Relaxed structures: IrCo

Biaxial strain was applied to IrCo in the (0001) plane. Positive strain is tensile. Indices refer to the conventional cell of the ordered crystal (R-3m). On the cubic axes of the simpler crystal in which Co and Ir aren't told apart, (0001) is of the type {111}. The atoms and the rest of the lattice relaxed, so that the only stress is the imposed one.

IrCo (R-3m), -0.8% biaxial strain in the (0001) plane, spin-polarized, relaxed in PBEsol (VASP):
{"group": "R-3m", "cell": {"a": 2.614, "c": 12.465}, "sites": [["Co", "3a", 0, 0, 0], ["Ir", "3b", 0, 0, 0.5]]}

IrCo (R-3m), -1.6% biaxial strain in the (0001) plane, spin-polarized, relaxed in PBEsol (VASP):
{"group": "R-3m", "cell": {"a": 2.593, "c": 12.515}, "sites": [["Co", "3a", 0, 0, 0], ["Ir", "3b", 0, 0, 0.5]]}

IrCo (R-3m), -2.4% biaxial strain in the (0001) plane, spin-polarized, relaxed in PBEsol (VASP):
{"group": "R-3m", "cell": {"a": 2.572, "c": 12.566}, "sites": [["Co", "3a", 0, 0, 0], ["Ir", "3b", 0, 0, 0.5]]}

IrCo (R-3m), -2.4% biaxial strain in the (0001) plane, other dimensions held, spin-polarized, relaxed in PBEsol (VASP):
{"group": "R-3m", "cell": {"a": 2.572, "c": 12.417}, "sites": [["Co", "3a", 0, 0, 0], ["Ir", "3b", 0, 0, 0.5]]}
